CaAg2Ge (R-3m)

CaAg2Ge was derived from CaAg2Ga (R-3m) by replacing Ga by Ge.

Structure relaxed by r2SCAN in our DFT code. Relaxed separately: the hybrid HSE06 (our DFT code).

Computing times, on virtual CPUs of a shared AMD EPYC server
Method | k-points | One run
r2SCAN (our DFT code) | 10×10×10 | 40 s on 1 CPU
r2SCAN (VASP) | 10×10×10 | not given
r2SCAN-L (VASP) | 10×10×10 | not given
r2SCAN+SOC (our DFT code) | 10×10×10 | 87 s on 1 CPU
HSE06 (our DFT code) | 8×8×8 | 50 s on 4 CPUs
One run is the wall time to compute the 4-atom cell from scratch, at fixed geometry with those k-points, plus any analysis of its bands, orbitals and charges, which differs between methods.

A machine-learned potential finds that this structure, once disturbed, distorts and gains at least 42 meV per atom. The plasma energy is the unscreened one, from the bands' slopes on the Fermi surface, which was sampled on a fine grid of its own, and not on the k-mesh. It is not the plasmon's energy, which is shifted by transitions between bands. Among metals that have been measured, Drude fits to optical data mostly come within 10% of such values for simple and noble metals. They are up to about 40% lower for transition metals and their compounds, and lower still for strongly correlated ones. The mean over directions is a root mean square, and can be far from the value in any one direction: here the values in the basal plane and along c differ by a factor of up to 1.7. The product ρλ of resistivity and mean free path follows from the Fermi surface alone, which was sampled on a fine grid of its own, and not on the k-mesh. It assumes one mean free path λ for all electrons, and gives neither ρ nor λ by itself. The smaller it is, the less resistivity a thin film's or wire's surfaces add. As a guide to real films it is rough: among metals that have been measured, fits to resistivity against thickness match it for some, and are larger for most, at times tenfold. The mean over directions is a harmonic one, and can be far from the value in any one direction: here the values in the basal plane and along c differ by a factor of up to 2.4. HSE06 tends to make a metal's bands too wide and its moments too large, so a GGA is often nearer to measurement.

The crystal is trigonal (R-3m). Its primitive cell in extended XYZ format, in Å:
4
Lattice="2.2888 1.3214 4.7736 -2.2888 1.3214 4.7736 0 -2.6429 4.7736" pbc="T T T"
Ca 0 0 0
Ge 0 0 7.16
Ag 0 0 3.025
Ag 0 0 11.296

Property | Method and value
Formation energy (eV/atom) | r2SCAN gives −0.192, HSE06 gives −0.189
Volume per atom (Å³) | r2SCAN gives 21.66, HSE06 gives 22.22
Drude plasma energy (mean over directions), in eV | r2SCAN gives 4.16
Resistivity times mean free path, ρλ (mean over directions), in 10⁻¹⁶ Ω m² | r2SCAN gives 22.3

It has no band gap in r2SCAN. It has none in HSE06 either. LDA in the program VASP disagrees on the volume per atom, giving 19.94 Å³. Local-orbital vdW-DF-cx in the program SIESTA has no result, as it relaxes the crystal to another structure.

At 0 K, PBEsol in our DFT code finds it unstable, with imaginary vibration at the zone centre (down to 48i cm⁻¹).